Relaxed structures: W2MoSi6

In W2MoSi6, one Mo atom in 4 was replaced by V, Nb or Ta. All runs used one cell of 36 atoms, in which the atoms and the lattice relaxed.

V substituting for Mo in W2MoSi6 (C222), 1 in 4, relaxed in r2SCAN (VASP):
{"group": "F222", "cell": {"a": 9.167, "b": 13.114, "c": 15.9}, "sites": [["Mo", "4a", 0, 0, 0], ["Mo", "8i", 0.25, 0, 0.75], ["Si", "8g", 0, 0, 0.1683], ["Si", "8g", 0, 0, 0.3334], ["Si", "16k", 0.1227, 0.1662, 0.7907], ["Si", "16k", 0.1227, 0.1662, 0.2906], ["Si", "16k", 0.1254, 0.1637, 0.4596], ["Si", "16k", 0.1273, 0.1669, 0.9596], ["Si", "16k", 0.247, 0.0003, 0.4198], ["V", "4b", 0, 0, 0.5], ["W", "16k", 0.1246, 0.1672, 0.1248], ["W", "16k", 0.1249, 0.1667, 0.6251]]}

V substituting for Mo in W2MoSi6 (C222), 1 in 4, relaxed in PBEsol (VASP):
{"group": "F222", "cell": {"a": 9.156, "b": 13.099, "c": 15.887}, "sites": [["Mo", "4a", 0, 0, 0], ["Mo", "8i", 0.25, 0, 0.25], ["Si", "8g", 0, 0, 0.1681], ["Si", "8g", 0, 0, 0.3334], ["Si", "16k", 0.1229, 0.1662, 0.7908], ["Si", "16k", 0.1229, 0.1661, 0.2906], ["Si", "16k", 0.1252, 0.1637, 0.4596], ["Si", "16k", 0.1271, 0.1668, 0.9595], ["Si", "16k", 0.2472, 0.0003, 0.4196], ["V", "4b", 0, 0, 0.5], ["W", "16k", 0.1246, 0.1672, 0.1248], ["W", "16k", 0.125, 0.1666, 0.6252]]}

Nb substituting for Mo in W2MoSi6 (C222), 1 in 4, relaxed in r2SCAN (VASP):
{"group": "F222", "cell": {"a": 9.217, "b": 13.157, "c": 15.946}, "sites": [["Mo", "4a", 0, 0, 0], ["Mo", "8i", 0.25, 0.001, 0.25], ["Nb", "4b", 0, 0, 0.5], ["Si", "8g", 0, 0, 0.1683], ["Si", "8g", 0, 0, 0.3311], ["Si", "16k", 0.1221, 0.1664, 0.2903], ["Si", "16k", 0.1239, 0.1664, 0.7906], ["Si", "16k", 0.1266, 0.1666, 0.959], ["Si", "16k", 0.129, 0.1667, 0.4592], ["Si", "16k", 0.2491, 0.0008, 0.0816], ["W", "16k", 0.1233, 0.1676, 0.1251], ["W", "16k", 0.126, 0.1666, 0.6257]]}

Nb substituting for Mo in W2MoSi6 (C222), 1 in 4, relaxed in PBEsol (VASP):
{"group": "F222", "cell": {"a": 9.203, "b": 13.141, "c": 15.93}, "sites": [["Mo", "4a", 0, 0, 0], ["Mo", "8i", 0.25, 0.0008, 0.25], ["Nb", "4b", 0, 0, 0.5], ["Si", "8g", 0, 0, 0.1682], ["Si", "8g", 0, 0, 0.3313], ["Si", "16k", 0.1224, 0.1663, 0.2904], ["Si", "16k", 0.1239, 0.1663, 0.7906], ["Si", "16k", 0.1265, 0.1665, 0.959], ["Si", "16k", 0.1286, 0.1666, 0.4592], ["Si", "16k", 0.2491, 0.0008, 0.0817], ["W", "16k", 0.1235, 0.1676, 0.1251], ["W", "16k", 0.126, 0.1667, 0.6257]]}

Ta substituting for Mo in W2MoSi6 (C222), 1 in 4, relaxed in r2SCAN (VASP):
{"group": "F222", "cell": {"a": 9.216, "b": 13.157, "c": 15.945}, "sites": [["Mo", "4a", 0, 0, 0], ["Mo", "8i", 0.25, 0.0011, 0.25], ["Si", "8g", 0, 0, 0.1682], ["Si", "8g", 0, 0, 0.3311], ["Si", "16k", 0.122, 0.1664, 0.2901], ["Si", "16k", 0.1241, 0.1665, 0.7905], ["Si", "16k", 0.1265, 0.1667, 0.9589], ["Si", "16k", 0.1296, 0.1666, 0.4592], ["Si", "16k", 0.2491, 0.001, 0.0817], ["Ta", "4b", 0, 0, 0.5], ["W", "16k", 0.1231, 0.1678, 0.125], ["W", "16k", 0.1262, 0.1665, 0.6257]]}

Ta substituting for Mo in W2MoSi6 (C222), 1 in 4, relaxed in PBEsol (VASP):
{"group": "F222", "cell": {"a": 9.203, "b": 13.141, "c": 15.93}, "sites": [["Mo", "4a", 0, 0, 0], ["Mo", "8i", 0.25, 0.0009, 0.25], ["Si", "8g", 0, 0, 0.1681], ["Si", "8g", 0, 0, 0.3312], ["Si", "16k", 0.1223, 0.1664, 0.2902], ["Si", "16k", 0.1241, 0.1664, 0.7906], ["Si", "16k", 0.1264, 0.1665, 0.959], ["Si", "16k", 0.1292, 0.1667, 0.4591], ["Si", "16k", 0.249, 0.001, 0.0818], ["Ta", "4b", 0, 0, 0.5], ["W", "16k", 0.1232, 0.1677, 0.1251], ["W", "16k", 0.1261, 0.1665, 0.6257]]}
